MgFeAs (Pnma)

The starting structure is that of MgCuAs (Pnma), with Cu replaced by Fe.

VASP relaxed the atoms and the lattice in PBE, with PBE PAW potentials (Mg, Fe_pv, As), a 520 eV cutoff, Gaussian smearing of 0.1 eV and 2×7×4 k-points along the computed cell's own vectors. The spins are collinear and spin–orbit coupling is left out, so no moment has an orbital part. An atom's moment is the part within a sphere round it, so the atoms' moments needn't add up to the cell's. In a test, such moments on V to Ni lay typically 0.2 to 0.4 μB from measured ordered moments. In a test, a search of spin orders like the one below ended with antiparallel spins for three in four known antiferromagnets, and with parallel ones for seven in eight ferromagnets.

Computing times, on virtual CPUs of a shared Intel Xeon server
Method | k-points | Work | Runs | Total CPU time
PBE (VASP) | 2×7×4 | 1 cell of 24 atoms, relaxed | 8 | 11 h
A total includes any relaxation, mostly from another method's geometry, and further runs for band edges, spin states, other properties or references, whose cells and meshes can differ.

The PBE formation energy is against the pure elements, each relaxed by the same method, and has no fitted corrections. In a test on known compounds, such values lay typically 0.05 eV per atom from measured enthalpies, and over 0.18 in one case of ten. It doesn't show whether the crystal is stable against other compounds.

The crystal is orthorhombic (Pnma). Its 24-atom cell in POSCAR format:
MgFeAs
1.0
13.219 0 0
0 3.944 0
0 0 7.0837
Mg Fe As
8 8 8
Direct
0.1386 0.25 0.3313
0.3823 0.25 0.453
0.1177 0.75 0.953
0.3614 0.75 0.8313
0.6177 0.75 0.547
0.8614 0.75 0.6687
0.8823 0.25 0.047
0.6386 0.25 0.1687
0.4389 0.25 0.0781
0.1929 0.25 0.708
0.0611 0.75 0.5781
0.9389 0.25 0.4219
0.6929 0.25 0.792
0.5611 0.75 0.9219
0.8071 0.75 0.292
0.3071 0.75 0.208
0.5105 0.25 0.763
0.4895 0.75 0.237
0.9895 0.75 0.263
0.2616 0.25 0.0274
0.2384 0.75 0.5274
0.7616 0.25 0.4726
0.0105 0.25 0.737
0.7384 0.75 0.9726

Spin moments in μB, in the same order of atoms:
PBE: 0.00 0.00 0.00 0.00 0.00 0.00 0.00 0.00 −0.43 −1.43 0.43 0.43 1.43 −0.43 −1.43 1.43 0.00 0.00 0.00 0.00 0.00 0.00 0.00 0.00

Property | Method and value
Net spin moment of the 24-atom cell | PBE gives 0.00 μB
Formation energy | PBE gives −0.289 eV/atom
Volume | PBE gives 15.39 Å³ per atom

In PBE the state given has antiparallel spins that cancel, and no gap or one of under 0.1 eV. Its spins started with sizes of 3 μB on Fe. The crystal was first relaxed from a start with parallel spins, and two other patterns of signs were then tried at that geometry. The lower lay 10 meV per atom of Fe below the first state, so it was relaxed in its turn and is the one given. The first had no atom with a moment of 0.1 μB or more, with a net moment of 0.01 μB for this cell. An order that wasn't tried may lie lower. The relaxation kept the symmetry of the atoms and their starting spins. Any distortions of under 0.02 Å were then averaged out.